Relaxed structures: ZnSiN2

Hydrostatic pressure was applied to ZnSiN2. The atoms and the lattice relaxed at each pressure.

ZnSiN2 (R-3m), at 2 GPa, relaxed in PBEsol (VASP):
{"group": "R-3m", "cell": {"a": 2.814, "c": 14.857}, "sites": [["N", "6c", 0, 0, 0.2655], ["Si", "3a", 0, 0, 0], ["Zn", "3b", 0, 0, 0.5]]}

ZnSiN2 (R-3m), at 4 GPa, relaxed in PBEsol (VASP):
{"group": "R-3m", "cell": {"a": 2.807, "c": 14.815}, "sites": [["N", "6c", 0, 0, 0.2653], ["Si", "3a", 0, 0, 0], ["Zn", "3b", 0, 0, 0.5]]}

ZnSiN2 (R-3m), at 6 GPa, relaxed in PBEsol (VASP):
{"group": "R-3m", "cell": {"a": 2.801, "c": 14.774}, "sites": [["N", "6c", 0, 0, 0.2652], ["Si", "3a", 0, 0, 0], ["Zn", "3b", 0, 0, 0.5]]}

ZnSiN2 (R-3m), at 8 GPa, relaxed in PBEsol (VASP):
{"group": "R-3m", "cell": {"a": 2.794, "c": 14.738}, "sites": [["N", "6c", 0, 0, 0.2651], ["Si", "3a", 0, 0, 0], ["Zn", "3b", 0, 0, 0.5]]}
